Relaxed structures: SbNbTe4

In SbNbTe4, every Te atom was replaced by S or Se. Each began in the structure of SbNbTe4, and the atoms and the lattice relaxed within its symmetry.

SbNbTe4 (P-6m2), relaxed in rVV10:
{"group": "P-6m2", "cell": {"a": 3.84, "c": 14.544}, "sites": [["Nb", "1a", 0, 0, 0], ["Sb", "1d", "1/3", "2/3", 0.5], ["Te", "2g", 0, 0, 0.3532], ["Te", "2h", "1/3", "2/3", 0.1244]]}

SbNbS4 (P-6m2), relaxed in rVV10:
{"group": "P-6m2", "cell": {"a": 3.502, "c": 12.324}, "sites": [["Nb", "1a", 0, 0, 0], ["S", "2g", 0, 0, 0.3578], ["S", "2h", "1/3", "2/3", 0.1244], ["Sb", "1d", "1/3", "2/3", 0.5]]}

SbNbSe4 (P-6m2), relaxed in rVV10:
{"group": "P-6m2", "cell": {"a": 3.628, "c": 13.225}, "sites": [["Nb", "1a", 0, 0, 0], ["Sb", "1d", "1/3", "2/3", 0.5], ["Se", "2g", 0, 0, 0.3547], ["Se", "2h", "1/3", "2/3", 0.125]]}
